Computed properties of Tl2FeGeTe4 (I-42m)

Tl2FeGeTe4 was modelled from Tl2MnGeTe4 (I-42m) by replacing Mn by Fe.

VASP relaxed the cell in PBEsol, with PBE PAW potentials (Fe, Ge_d, Te, Tl_d), a 500 eV cutoff, Gaussian smearing of 0.02 eV. A copy was also relaxed with the machine-learned potential PET-OMat-S.

Computing times, on virtual CPUs of a shared server
Method | k-points | One run
PBEsol (VASP) | 3×3×4 | 4.3 min on 12 CPUs
PET-OMat-S | n/a | under 1 s on 1 CPU
One run is the wall time to compute the 16-atom cell from scratch, at fixed geometry with those k-points, plus any analysis of its bands, orbitals and charges, which differs between methods.

Bulk Tl2FeGeTe4 was computed with one antiparallel order, which can lower its symmetry. At its relaxed geometry under PBEsol, the parallel order ends within 15 meV per magnetic atom, so the true order is left open.

data_Tl2FeGeTe4
_symmetry_space_group_name_H-M 'I-42m'
_symmetry_Int_Tables_number 121
_cell_length_a 8.249
_cell_length_b 8.249
_cell_length_c 6.813
_cell_angle_alpha 90
_cell_angle_beta 90
_cell_angle_gamma 90
loop_
_atom_site_label
_atom_site_fract_x
_atom_site_fract_y
_atom_site_fract_z
Fe1 0 0 0.5
Ge1 0 0 0
Te1 0.1707 0.1707 0.2592
Tl1 0 0.5 0

Fe has 4 Te at 2.58 Å; Ge has 4 Te at 2.66 Å.

Property | Method and value
Formation energy (eV/atom) | PBEsol gives −0.058, PET-OMat-S gives −0.125
Volume per atom (Å³) | PBEsol gives 28.97, PET-OMat-S gives 32.33

It has no band gap in PBEsol.

At 0 K, PET-OMat-S finds a vibration that is very soft or unstable.